Relaxed structures: Mo3Al2C

Films of Mo3Al2C with (001) faces were cut to different thicknesses. Each has the bulk's composition, and bare surfaces. The in-plane lattice was held at the bulk's, and all atoms relaxed.

The (001) surface of Mo3Al2C (P4132), 3.4 Å film, relaxed in r2SCAN:
12
Lattice="6.8527 0 0 0 6.8527 0 0 0 15.7543" pbc="T T F"
Mo 0.904 1.888 6.617
Al 6.054 6.233 6.574
C 2.705 1.08 6.982
Al 1.4 4.596 7.158
Mo 5.733 3.706 7.486
Mo 3.626 6.233 7.731
Mo 3.227 2.807 8.024
Mo 1.119 0.28 8.269
Al 5.453 1.169 8.596
C 4.148 4.506 8.773
Mo 5.949 5.314 9.137
Al 0.799 2.807 9.18

The (001) surface of Mo3Al2C (P4132), 3.4 Å film, relaxed in PBEsol:
12
Lattice="6.8212 0 0 0 6.8212 0 0 0 15.7543" pbc="T T F"
Mo 0.87 1.888 6.64
Al 6.018 6.229 6.567
C 2.667 1.042 7.008
Al 1.414 4.587 7.151
Mo 5.72 3.685 7.46
Mo 3.604 6.195 7.752
Mo 3.217 2.785 8.002
Mo 1.102 0.274 8.294
Al 5.407 1.177 8.604
C 4.154 4.452 8.746
Mo 5.951 5.299 9.114
Al 0.803 2.819 9.187

The (001) surface of Mo3Al2C (P4132), 5.1 Å film, relaxed in r2SCAN:
18
Lattice="6.8527 0 0 0 6.8527 0 0 0 17.4596" pbc="T T F"
Al 6.215 6.224 6.631
Mo 0.761 1.853 6.652
C 2.484 0.883 7.003
Al 1.314 4.499 7.196
Mo 5.549 3.66 7.306
Mo 3.659 6.229 7.757
Mo 3.177 2.565 8.044
Al 5.563 1.206 8.293
Mo 1.294 0.419 8.73
C 4.204 4.361 8.73
Al 0.507 3.003 9.167
Mo 6.001 5.389 9.416
Mo 2.337 4.906 9.702
Mo 4.905 3.017 10.153
Al 4.067 0.399 10.264
C 0.831 6.082 10.457
Mo 6.713 0.953 10.807
Al 2.342 2.35 10.828

The (001) surface of Mo3Al2C (P4132), 5.1 Å film, relaxed in PBEsol:
18
Lattice="6.8212 0 0 0 6.8212 0 0 0 17.4596" pbc="T T F"
Al 6.193 6.196 6.621
Mo 0.751 1.863 6.666
C 2.46 0.876 7.008
Al 1.341 4.493 7.183
Mo 5.533 3.65 7.313
Mo 3.641 6.191 7.754
Mo 3.162 2.552 8.052
Al 5.529 1.194 8.291
Mo 1.292 0.413 8.73
C 4.182 4.345 8.73
Al 0.511 2.997 9.168
Mo 5.975 5.364 9.407
Mo 2.335 4.886 9.706
Mo 4.876 2.994 10.146
Al 4.033 0.364 10.277
C 0.829 6.067 10.452
Mo 6.664 0.954 10.794
Al 2.331 2.333 10.839

The (001) surface of Mo3Al2C (P4132), 6.8 Å film, relaxed in r2SCAN:
24
Lattice="6.8527 0 0 0 6.8527 0 0 0 19.165" pbc="T T F"
Al 6.315 6.256 6.536
Mo 0.788 1.904 6.67
C 2.382 0.837 7.032
Al 1.419 4.533 7.263
Mo 5.614 3.713 7.354
Mo 3.716 6.286 7.609
Mo 3.188 2.481 8.13
Al 5.633 1.214 8.256
C 4.137 4.402 8.579
Mo 1.372 0.228 8.813
Al 0.542 2.914 9.136
Mo 6.01 5.449 9.27
Mo 2.583 4.83 9.895
Al 3.969 0.513 10.029
Mo 4.798 3.198 10.352
C 0.711 5.877 10.586
Al 2.206 2.213 10.909
Mo 6.615 0.945 11.035
Mo 0.289 3.993 11.556
Mo 2.188 6.566 11.811
Al 4.845 5.746 11.902
C 5.809 2.589 12.133
Mo 4.214 1.523 12.495
Al 2.888 4.023 12.629

The (001) surface of Mo3Al2C (P4132), 6.8 Å film, relaxed in PBEsol:
24
Lattice="6.8212 0 0 0 6.8212 0 0 0 19.165" pbc="T T F"
Al 6.29 6.226 6.538
Mo 0.777 1.906 6.686
C 2.356 0.821 7.052
Al 1.438 4.523 7.264
Mo 5.59 3.69 7.355
Mo 3.699 6.248 7.621
Mo 3.173 2.464 8.134
Al 5.605 1.205 8.258
C 4.122 4.373 8.584
Mo 1.362 0.229 8.831
Al 0.539 2.91 9.137
Mo 5.978 5.42 9.277
Mo 2.567 4.812 9.888
Al 3.95 0.5 10.028
Mo 4.772 3.182 10.334
C 0.711 5.858 10.581
Al 2.194 2.206 10.907
Mo 6.584 0.947 11.031
Mo 0.288 3.984 11.544
Mo 2.179 6.542 11.81
Al 4.848 5.709 11.901
C 5.767 2.59 12.113
Mo 4.188 1.505 12.479
Al 2.879 4.006 12.627
